Crystal record: CsRbI2O6 (Pm)

CsRbI2O6 was built from CsIO3 (Pmn21) by replacing 50% of the Cs by K in an ordered pattern, then replacing K by Rb.

We optimised the atoms and lattice with plane-wave HSE06 in VASP, keeping the symmetry. For comparison we relaxed it with r2SCAN (VASP) and the machine-learned potential MACE-MPA-0+D3(BJ).

Computing times, on virtual CPUs of a shared Intel Xeon server
Method | k-points | One run
HSE06 (VASP) | 2×3×2 | 6.2 min on 2 CPUs
r2SCAN (VASP) | 4×6×4 | 4.4 min on 1 CPU
mBJ (VASP) | 4×6×4 | 5.9 min on 1 CPU
LMBJ (VASP) | 4×6×4 | 7 min on 1 CPU
DD-RSH-CAM (VASP) | 2×3×2 | 2 min on 4 CPUs
HSE06+BSE (VASP) | 4×6×4 | 23 min on 16 CPUs
MACE-MPA-0+D3(BJ) | n/a | under 1 s on 1 CPU
One run is the wall time to compute the 10-atom cell from scratch, at fixed geometry with those k-points, plus any analysis of its bands, orbitals and charges, which differs between methods. One run of DD-RSH-CAM (VASP) leaves out the run for its permittivity. Semilocal runs correct the energies, forces and stresses of HSE06 (VASP) for a coarse k-mesh, and a single run's time leaves them out. The time of a method with +BSE in its name includes its semilocal bands and screening, but not the run whose gap it borrows.

Spin-orbit coupling is left out of the properties listed below, though the crystal holds I. The formation energy's elemental references include the I2 molecule. Optical values are for the mean permittivity over polarisations, from direct transitions, broadened by 0.1 eV or more, and lack excitons, local fields and phonons. They have a k-mesh of their own (6×10×6), which can leave them a few per cent off. For HSE06 they come from its own bands, often on a coarser mesh. The onset of absorption is not the band gap. In tests on known crystals, it was typically 23% too low in PBEsol and 8% too low in r2SCAN, but 9% too high with the hybrid HSE06. In tests on transparent crystals, the index at 589 nm was typically 11% too high in PBEsol and 6% too high in r2SCAN, and 3 or 4% off with the hybrid HSE06. The HSE06 k-mesh is coarse, which can put its gap about 0.1 eV off.

The crystal is monoclinic (Pm). Its primitive cell in extended XYZ format, in Å:
10
Lattice="0 6.565 0 4.6321 0 -0.0173 -0.0982 0 -6.6057" pbc="T T T"
O 4.144 0 -3.463
O 0.43 3.283 -0.115
O 2.23 1.372 -2.034
O 2.29 1.895 -5.385
O 2.23 5.193 -2.034
O 2.29 4.67 -5.385
I 2.37 0 -3.182
I 2.116 3.283 -6.515
Rb -0.07 0 -6.529
Cs 4.566 3.283 -3.314

At 0 K, MACE-MPA-0+D3(BJ) finds no imaginary vibration in a supercell of 80 atoms.

Property | HSE06 | r2SCAN | MACE-MPA-0+D3(BJ)
Band gap (eV) | 4.33 | 3.24 | n/a
Formation energy (eV/atom) | −0.953 | −1.123 | −1.301
Volume per atom (Å³) | 20.09 | 19.53 | 19.88
Onset of strong absorption (10 per μm), in eV | 4.91 | 3.93 | n/a
Reflectance at 589 nm (%) | 8.1 | 10.9 | n/a

In HSE06 the gap is direct. Local-orbital PBEsol in the program SIESTA disagrees on the band gap, giving 1.56 eV. The hybrid DD-RSH-CAM in the program VASP disagrees on the band gap, giving 5.90 eV. Excitons were added by the Bethe-Salpeter equation (HSE06+BSE, in VASP), on r2SCAN bands moved rigidly to the gap of HSE06. In tests, such excitons' binding energies lay 10 to 90% above those of published calculations. The ions are held still. In a polar crystal their screening weakens the real binding, at times severalfold if it is well under 1 eV. The equation's k-mesh and limited bands can put its refractive index 5% off, or 10% near the absorption edge. HSE06's gap is often 1 to 3 eV too narrow in a wide-gap crystal, and about 1 eV in a thin film, which puts the excitons too low by as much, and an index up to 15% too high. In HSE06+BSE, the lowest direct exciton's binding energy is 0.86 eV, the lowest bright exciton's energy is 3.47 eV, the onset of strong absorption is 3.43 eV and the mean refractive index at 589 nm is 1.94. The binding energy counts from the smallest direct gap, and that exciton is bright.